Relaxed structures: NbF4

In NbF4, every Nb atom was replaced by Ta or W. Each began in the structure of NbF4, and the atoms and the lattice relaxed within its symmetry.

TaF4 (I4/mmm), relaxed in r2SCAN+rVV10 (our DFT code) (doubtful: two programs disagree under rVV10):
{"group": "I4/mmm", "cell": {"a": 4.058, "c": 7.755}, "sites": [["F", "4c", 0, 0.5, 0], ["F", "4e", 0, 0, 0.2428], ["Ta", "2a", 0, 0, 0]]}

TaF4 (I4/mmm), relaxed in LDA (SIESTA):
{"group": "I4/mmm", "cell": {"a": 3.984, "c": 7.445}, "sites": [["F", "4c", 0, 0.5, 0], ["F", "4e", 0, 0, 0.2536], ["Ta", "2a", 0, 0, 0]]}

WF4 (I4/mmm), relaxed in r2SCAN+rVV10 (our DFT code):
{"group": "I4/mmm", "cell": {"a": 3.998, "c": 7.666}, "sites": [["F", "4c", 0, 0.5, 0], ["F", "4e", 0, 0, 0.2447], ["W", "2a", 0, 0, 0]]}

WF4 (I4/mmm), relaxed in rVV10 (our DFT code):
{"group": "I4/mmm", "cell": {"a": 4.044, "c": 7.809}, "sites": [["F", "4c", 0, 0.5, 0], ["F", "4e", 0, 0, 0.2449], ["W", "2a", 0, 0, 0]]}

WF4 (I4/mmm), relaxed in LDA (SIESTA):
{"group": "I4/mmm", "cell": {"a": 3.932, "c": 7.404}, "sites": [["F", "4c", 0, 0.5, 0], ["F", "4e", 0, 0, 0.2552], ["W", "2a", 0, 0, 0]]}
